Relaxed structures: DyCuPb

In DyCuPb, every Dy atom was replaced by Sc or La. Each began in the structure of DyCuPb, and the atoms and the lattice relaxed within its symmetry.

DyCuPb (P63mc), spin-polarized, relaxed in PBEsol (our DFT code):
{"group": "P6_3mc", "cell": {"a": 4.555, "c": 7.331}, "sites": [["Cu", "2b", "1/3", "2/3", 0.1776], ["Dy", "2a", 0, 0, 0.4952], ["Pb", "2b", "1/3", "2/3", 0.7675]]}

DyCuPb (P63mc), spin-polarized, relaxed in r2SCAN (VASP):
{"group": "P6_3mc", "cell": {"a": 4.582, "c": 7.459}, "sites": [["Cu", "2b", "1/3", "2/3", 0.1741], ["Dy", "2a", 0, 0, 0.4969], ["Pb", "2b", "1/3", "2/3", 0.7693]]}

DyCuPb (P63mc), spin-polarized, relaxed in HSE06 (our DFT code):
{"group": "P6_3mc", "cell": {"a": 4.6, "c": 7.388}, "sites": [["Cu", "2b", "1/3", "2/3", 0.1749], ["Dy", "2a", 0, 0, 0.4972], ["Pb", "2b", "1/3", "2/3", 0.7683]]}

ScCuPb (P63mc), relaxed in r2SCAN (VASP):
{"group": "P6_3mc", "cell": {"a": 4.451, "c": 7.028}, "sites": [["Cu", "2b", "1/3", "2/3", 0.1651], ["Pb", "2b", "1/3", "2/3", 0.7716], ["Sc", "2a", 0, 0, 0.0037]]}

ScCuPb (P63mc), relaxed in HSE12 (our DFT code):
{"group": "P6_3mc", "cell": {"a": 4.463, "c": 6.983}, "sites": [["Cu", "2b", "1/3", "2/3", 0.1693], ["Pb", "2b", "1/3", "2/3", 0.7711], ["Sc", "2a", 0, 0, 0]]}

ScCuPb (P63mc), relaxed in HSE06 (our DFT code):
{"group": "P6_3mc", "cell": {"a": 4.467, "c": 6.989}, "sites": [["Cu", "2b", "1/3", "2/3", 0.1691], ["Pb", "2b", "1/3", "2/3", 0.7709], ["Sc", "2a", 0, 0, 0.0004]]}

LaCuPb (P63mc), relaxed in PBEsol (our DFT code):
{"group": "P6_3mc", "cell": {"a": 4.678, "c": 7.729}, "sites": [["Cu", "2b", "1/3", "2/3", 0.1827], ["La", "2a", 0, 0, 0.4938], ["Pb", "2b", "1/3", "2/3", 0.7639]]}

LaCuPb (P63mc), relaxed in HSE12 (our DFT code):
{"group": "P6_3mc", "cell": {"a": 4.718, "c": 7.963}, "sites": [["Cu", "2b", "1/3", "2/3", 0.194], ["La", "2a", 0, 0, 0.4875], ["Pb", "2b", "1/3", "2/3", 0.7589]]}

LaCuPb (P63mc), relaxed in HSE06 (our DFT code):
{"group": "P6_3mc", "cell": {"a": 4.722, "c": 7.946}, "sites": [["Cu", "2b", "1/3", "2/3", 0.1921], ["La", "2a", 0, 0, 0.4885], ["Pb", "2b", "1/3", "2/3", 0.7598]]}

LaCuPb (P63mc), held on the lattice of DyCuPb, relaxed in PBEsol (our DFT code):
{"group": "P6_3mc", "cell": {"a": 4.555, "c": 7.331}, "sites": [["Cu", "2b", "1/3", "2/3", 0.1835], ["La", "2a", 0, 0, 0.493], ["Pb", "2b", "1/3", "2/3", 0.7639]]}

LaCuPb (P63mc), held on the lattice of DyCuPb, relaxed in r2SCAN (VASP):
{"group": "P6_3mc", "cell": {"a": 4.584, "c": 7.462}, "sites": [["Cu", "2b", "1/3", "2/3", 0.1835], ["La", "2a", 0, 0, 0.4927], ["Pb", "2b", "1/3", "2/3", 0.7642]]}

LaCuPb (P63mc), held on the lattice of DyCuPb, relaxed in HSE12 (our DFT code):
{"group": "P6_3mc", "cell": {"a": 4.6, "c": 7.377}, "sites": [["Cu", "2b", "1/3", "2/3", 0.1868], ["La", "2a", 0, 0, 0.4902], ["Pb", "2b", "1/3", "2/3", 0.7634]]}

LaCuPb (P63mc), held on the lattice of DyCuPb, relaxed in HSE06 (our DFT code):
{"group": "P6_3mc", "cell": {"a": 4.602, "c": 7.389}, "sites": [["Cu", "2b", "1/3", "2/3", 0.1864], ["La", "2a", 0, 0, 0.4906], ["Pb", "2b", "1/3", "2/3", 0.7634]]}
